Computed properties of BaRhO2 (Cmcm)

The starting structure is a calculated one from the Alexandria database (agm002170331).

The geometry is from r2SCAN (our DFT code, 500 eV cutoff) under symmetry constraints. Single-point runs followed with the hybrid HSE06 (our DFT code). Values from PBEsol (our DFT code) and the machine-learned potential MACE-MPA-0 follow a separate relaxation.

Computing times, on virtual CPUs of a shared AMD EPYC server
Method | k-points | One run
r2SCAN (our DFT code) | 8×8×7 | 69 s on 1 CPU
r2SCAN (VASP) | 8×8×7 | not given
PBEsol (our DFT code) | 8×8×7 | 38 s on 1 CPU
mBEEF (VASP) | 8×8×7 | not given
r2SCAN+D3(BJ) (our DFT code) | 8×8×7 | 62 s on 2 CPUs
HSE06 (our DFT code) | 7×7×6 | 53 s on 6 CPUs
MACE-MPA-0 | n/a | under 1 s on 1 CPU
PBEsol+DMFT (w2dynamics) | 8×8×8 | not given
One run is the wall time to compute the 8-atom cell from scratch, at fixed geometry with those k-points, plus any analysis of its bands, orbitals and charges, which differs between methods. DMFT's k-points and times are for primitive cells, which can have fewer atoms, and one run covers its bands and all the iterations of its loop.

HSE06 tends to make a metal's bands too wide and its moments too large, so a GGA is often nearer to measurement. The density of states is a broadened average over interpolated bands, and can be 20% or more from the value at the Fermi level itself. A review of the runs doubts the formation energy and band gap from HSE06 (our DFT code), as the run may have ended in a false, metastable or unconverged electronic or spin state.

The crystal is orthorhombic (Cmcm). Its primitive cell in fractional coordinates:
a, b, c = 5.492, 5.492, 5.005 Å; α, β, γ = 90°, 90°, 116.66°
O 0.1387 0.3232 0.75
O 0.8613 0.6768 0.25
O 0.3232 0.1387 0.25
O 0.6768 0.8613 0.75
Rh 0 0 0.5
Rh 0 0 0
Ba 0.653 0.347 0.75
Ba 0.347 0.653 0.25

Property | r2SCAN | HSE06 | PBEsol | MACE-MPA-0
Formation energy (eV/atom) | −1.891 | n/a | −1.751 | −1.732
Volume per atom (Å³) | 16.86 | n/a | 16.42 | 17.50
Density of states at E_F (states/eV per atom) | 0.46 | 0.36 | 0.46 | n/a
Highest phonon at Γ (cm⁻¹) | n/a | n/a | 586 | 501

It has no band gap in r2SCAN, and the states at the Fermi level are mainly Rh d and O p. It has none in HSE06 either. Dynamical mean-field theory (PBEsol+DMFT in w2dynamics; U = 4.5 eV and J = 0.67 eV on Rh d; a static U of 8 eV on O p) describes the paramagnet at 600 K. Such results depend on U and J, and some true Mott insulators stay metals. The paramagnet is a Fermi liquid. It has a mass enhancement of 1.5 and no large unscreened d moment.

At 0 K, PBEsol finds almost no stiffness against one strain.